Relaxed structures: ZrMoS4

Biaxial strain was applied to ZrMoS4 in the (0001) plane. Positive strain is tensile. The atoms and the rest of the lattice relaxed, so that the only stress is the imposed one.

ZrMoS4 (P-6m2), -0.8% biaxial strain in the (0001) plane, relaxed in PBE+D3(BJ) (our DFT code):
{"group": "P-6m2", "cell": {"a": 3.31, "c": 12.061}, "sites": [["Mo", "1c", "1/3", "2/3", 0], ["S", "2g", 0, 0, 0.1254], ["S", "2h", "1/3", "2/3", 0.3641], ["Zr", "1b", 0, 0, 0.5]]}

ZrMoS4 (P-6m2), -0.8% biaxial strain in the (0001) plane, relaxed in LDA (GPAW):
{"group": "P-6m2", "cell": {"a": 3.272, "c": 11.959}, "sites": [["Mo", "1c", "1/3", "2/3", 0], ["S", "2g", 0, 0, 0.1254], ["S", "2h", "1/3", "2/3", 0.3639], ["Zr", "1b", 0, 0, 0.5]]}

ZrMoS4 (P-6m2), -1.6% biaxial strain in the (0001) plane, relaxed in PBE+D3(BJ) (our DFT code):
{"group": "P-6m2", "cell": {"a": 3.284, "c": 12.094}, "sites": [["Mo", "1c", "1/3", "2/3", 0], ["S", "2g", 0, 0, 0.1257], ["S", "2h", "1/3", "2/3", 0.3637], ["Zr", "1b", 0, 0, 0.5]]}

ZrMoS4 (P-6m2), -1.6% biaxial strain in the (0001) plane, relaxed in LDA (GPAW):
{"group": "P-6m2", "cell": {"a": 3.246, "c": 11.997}, "sites": [["Mo", "1c", "1/3", "2/3", 0], ["S", "2g", 0, 0, 0.1257], ["S", "2h", "1/3", "2/3", 0.3636], ["Zr", "1b", 0, 0, 0.5]]}

ZrMoS4 (P-6m2), -2.4% biaxial strain in the (0001) plane, relaxed in PBE+D3(BJ) (our DFT code):
{"group": "P-6m2", "cell": {"a": 3.257, "c": 12.123}, "sites": [["Mo", "1c", "1/3", "2/3", 0], ["S", "2g", 0, 0, 0.1261], ["S", "2h", "1/3", "2/3", 0.3633], ["Zr", "1b", 0, 0, 0.5]]}

ZrMoS4 (P-6m2), -2.4% biaxial strain in the (0001) plane, relaxed in LDA (GPAW):
{"group": "P-6m2", "cell": {"a": 3.219, "c": 12.032}, "sites": [["Mo", "1c", "1/3", "2/3", 0], ["S", "2g", 0, 0, 0.126], ["S", "2h", "1/3", "2/3", 0.3632], ["Zr", "1b", 0, 0, 0.5]]}

ZrMoS4 (P-6m2), -2.4% biaxial strain in the (0001) plane, relaxed in r2SCAN+rVV10 (our DFT code):
{"group": "P-6m2", "cell": {"a": 3.284, "c": 12.473}, "sites": [["Mo", "1c", "1/3", "2/3", 0], ["S", "2g", 0, 0, 0.1219], ["S", "2h", "1/3", "2/3", 0.3681], ["Zr", "1b", 0, 0, 0.5]]}

ZrMoS4 (P-6m2), -2.4% biaxial strain in the (0001) plane, other dimensions held, relaxed in PBE+D3(BJ) (our DFT code):
{"group": "P-6m2", "cell": {"a": 3.257, "c": 12.032}, "sites": [["Mo", "1c", "1/3", "2/3", 0], ["S", "2g", 0, 0, 0.1269], ["S", "2h", "1/3", "2/3", 0.3624], ["Zr", "1b", 0, 0, 0.5]]}

ZrMoS4 (P-6m2), -2.4% biaxial strain in the (0001) plane, other dimensions held, relaxed in LDA (GPAW):
{"group": "P-6m2", "cell": {"a": 3.219, "c": 11.919}, "sites": [["Mo", "1c", "1/3", "2/3", 0], ["S", "2g", 0, 0, 0.1271], ["S", "2h", "1/3", "2/3", 0.3621], ["Zr", "1b", 0, 0, 0.5]]}
